Relaxed structures: Nb2TiVO8

Biaxial strain was applied to Nb2TiVO8 in the (001) plane. Positive strain is tensile. Indices refer to the conventional cell of the ordered crystal (Pmmm). The atoms and the rest of the lattice relaxed, so that the only stress is the imposed one.

Nb2TiVO8 (Pmmm), -1.5% biaxial strain in the (001) plane, spin-polarized, relaxed in PBEsol (VASP):
{"group": "Pmmm", "cell": {"a": 2.908, "b": 6.54, "c": 6.746}, "sites": [["Nb", "1f", 0.5, 0.5, 0], ["Nb", "1g", 0, 0.5, 0.5], ["O", "2m", 0, 0.2945, 0], ["O", "2n", 0, 0.1982, 0.5], ["O", "2s", 0.5, 0, 0.1977], ["O", "2t", 0.5, 0.5, 0.293], ["Ti", "1d", 0.5, 0, 0.5], ["V", "1a", 0, 0, 0]]}

Nb2TiVO8 (Pmmm), +1.5% biaxial strain in the (001) plane, spin-polarized, relaxed in PBEsol (VASP):
{"group": "Pmmm", "cell": {"a": 2.996, "b": 6.65, "c": 6.739}, "sites": [["Nb", "1d", 0.5, 0, 0.5], ["Nb", "1g", 0, 0.5, 0.5], ["O", "2o", 0.5, 0.1968, 0], ["O", "2p", 0.5, 0.2978, 0.5], ["O", "2q", 0, 0, 0.3014], ["O", "2r", 0, 0.5, 0.1994], ["Ti", "1f", 0.5, 0.5, 0], ["V", "1a", 0, 0, 0]]}

Nb2TiVO8 (Pmmm), +3% biaxial strain in the (001) plane, spin-polarized, relaxed in PBEsol (VASP):
{"group": "Pmmm", "cell": {"a": 3.041, "b": 6.604, "c": 6.839}, "sites": [["Nb", "1d", 0.5, 0, 0.5], ["Nb", "1g", 0, 0.5, 0.5], ["O", "2o", 0.5, 0.1966, 0], ["O", "2p", 0.5, 0.2999, 0.5], ["O", "2q", 0, 0, 0.3053], ["O", "2r", 0, 0.5, 0.2004], ["Ti", "1f", 0.5, 0.5, 0], ["V", "1a", 0, 0, 0]]}

Nb2TiVO8 (Pmmm), +3% biaxial strain in the (001) plane, other dimensions held, spin-polarized, relaxed in PBEsol (VASP):
{"group": "Pmmm", "cell": {"a": 3.041, "b": 6.697, "c": 6.839}, "sites": [["Nb", "1d", 0.5, 0, 0.5], ["Nb", "1g", 0, 0.5, 0.5], ["O", "2o", 0.5, 0.1959, 0], ["O", "2p", 0.5, 0.2992, 0.5], ["O", "2q", 0, 0, 0.3058], ["O", "2r", 0, 0.5, 0.1998], ["Ti", "1f", 0.5, 0.5, 0], ["V", "1a", 0, 0, 0]]}
